Monoclinic Rb2HfF4Cl2 from first principles

This crystal was derived from Rb2TiF4Cl2 (C2/m) by replacing Ti by Hf.

Method
The geometry is from r2SCAN (our DFT code, 500 eV cutoff) under symmetry constraints. Values from the hybrid HSE06 (our DFT code) and PBEsol (our DFT code) follow a separate relaxation.

Computing times, on virtual CPUs of a shared AMD EPYC server
Method | k-points | One run
r2SCAN (our DFT code) | 5×5×5 | 55 s on 1 CPU
PBEsol (our DFT code) | 5×5×5 | 32 s on 1 CPU
r2SCAN+D3(BJ) (our DFT code) | 5×5×5 | 2 min on 1 CPU
TM (VASP) | 5×5×5 | not given
DD-RSH-CAM (VASP) | 3×3×3 | not given
HSE06 (our DFT code) | 3×3×3 | 43 s on 1 CPU
One run is the wall time to compute the 9-atom cell from scratch, at fixed geometry with those k-points, plus any analysis of its bands, orbitals and charges, which differs between methods. One run of DD-RSH-CAM (VASP) leaves out the run for its permittivity. Semilocal runs correct the energies, forces and stresses of HSE06 (our DFT code) for a coarse k-mesh, and a single run's time leaves them out.

The HSE06 k-mesh is coarse, which can put its gap about 0.05 eV off.

Structure
data_Rb2HfF4Cl2
_symmetry_space_group_name_H-M 'C2/m'
_symmetry_Int_Tables_number 12
_cell_length_a 12.31
_cell_length_b 6.292
_cell_length_c 5.209
_cell_angle_alpha 90
_cell_angle_beta 93.78
_cell_angle_gamma 90
loop_
_atom_site_label
_atom_site_fract_x
_atom_site_fract_y
_atom_site_fract_z
F1 0.0483 0.2297 0.2435
Cl1 0.8152 0 0.1741
Hf1 0 0 0
Rb1 0.362 0 0.351

Stability
At 0 K, r2SCAN finds no imaginary vibration at the zone centre.

Properties
Band gap (eV): r2SCAN gives 6.36, HSE06 gives 7.32, PBEsol gives 5.79
Formation energy (eV/atom): r2SCAN gives −3.222, HSE06 gives −3.088, PBEsol gives −2.960
Volume per atom (Å³): r2SCAN gives 22.37, HSE06 gives 23.66, PBEsol gives 22.30
Mean static permittivity: r2SCAN gives 6.6, PBEsol gives 7.5
Bulk modulus (GPa): HSE06 gives 14, PBEsol gives 16

In r2SCAN the gap is nearly direct; the valence edge is mainly Cl p; the conduction edge is mainly Hf d. The hybrid DD-RSH-CAM in the program VASP disagrees on the band gap, giving 10.13 eV. LDA in the program GPAW disagrees on the volume per atom, giving 19.97 Å³.